Magnetic moments of LuCuCr3O8 (P3m1)

The starting structure is that of LiYMo3O8 (P3m1), with Mo replaced by Cr, Li replaced by Cu, and Y replaced by Lu.

VASP relaxed the atoms and the lattice in PBE+U, with PBE PAW potentials (O, Cr_pv, Cu, Lu_3), a 520 eV cutoff, Gaussian smearing of 0.05 eV, U = 3.7 eV on Cr d and 5×5×5 k-points along the computed cell's own vectors. r2SCAN was run once at that geometry, with no U, from the same starting spins. Its potential for Cr has the 3p shell in the core. The spins are collinear and spin–orbit coupling is left out, so no moment has an orbital part. An atom's moment is the part within a sphere round it, so the atoms' moments needn't add up to the cell's. In a test, such moments on V to Ni lay typically 0.2 to 0.4 μB from measured ordered moments. In a test, a search of spin orders like the one below ended with antiparallel spins for three in four known antiferromagnets, and with parallel ones for seven in eight ferromagnets.

Computing times, on virtual CPUs of a shared server
Method | k-points | Work | Runs | Total CPU time
PBE+U (VASP) | 5×5×5 | 1 cell of 13 atoms, relaxed | 8 | 13 h
r2SCAN (VASP) | 5×5×5 | 1 cell of 13 atoms, fixed geometry | 1 | 24 min
A total includes any relaxation, mostly from another method's geometry, and further runs for band edges, spin states, other properties or references, whose cells and meshes can differ.

A machine-learned potential finds that the relaxed structure, once disturbed, distorts and gains about 6 meV per atom or more. With the Lu_3 pseudopotential, Lu's bonds to O and F come out up to about 1% shorter than in all-electron runs with the same functional, and volumes up to 4% smaller. In a metal, r2SCAN tends to overstate moments. The PBE+U formation energy is against the pure elements, each relaxed by the same method but with no U on Cr. It includes the fitted corrections of Wang et al. (2021) that the Materials Project uses: −0.687 eV for each O and −1.999 eV for each Cr. In a test on known compounds, such values lay typically 0.05 eV per atom from measured enthalpies, and over 0.18 in one case of ten. It doesn't show whether the crystal is stable against other compounds.

The crystal is trigonal, P3m1 (No. 156), with a = 5.909 Å, c = 4.992 Å. These and the sites are of the conventional cell, and the computed one has 13 atoms.

Element | Site | Position | Spin moment in PBE+U (μB) | Spin moment in r2SCAN (μB)
O | 1a | 0, 0, 0.0595 | −0.08 | −0.06
O | 3d | 0.0105, 0.5053, 0.0419 | −0.20 | −0.12
O | 1b | 1/3, 2/3, 0.4492 | −0.06 | −0.02
O | 3d | 0.3177, 0.1588, 0.4754 | −0.21 | −0.18
Cr | 3d | 0.1722, 0.3445, 0.2453 | 2.66 | 2.51
Cu | 1a | 0, 0, 0.6929 | −0.61 | −0.61
Lu | 1c | 2/3, 1/3, 0.7625 | 0.02 | 0.04

Property | Method and value
Net spin moment of the 13-atom cell | PBE+U gives 6.00 μB, r2SCAN gives 6.00 μB
Formation energy | PBE+U gives −2.245 eV/atom
Volume | PBE+U gives 11.61 Å³ per atom

In PBE+U the state given has antiparallel spins that don't cancel, and no gap or one of under 0.1 eV. Its spins started with sizes of 4 μB on Cr and 1 μB on Cu. The crystal was first relaxed from a start with parallel spins, and two other patterns of signs were then tried at that geometry. The first state is the one given. The nearest other had antiparallel spins that cancel, and lay 54 meV per atom of Cr or Cu above it. An order that wasn't tried may lie lower. The relaxation kept the symmetry of the atoms and their starting spins. Any distortions of under 0.02 Å were then averaged out.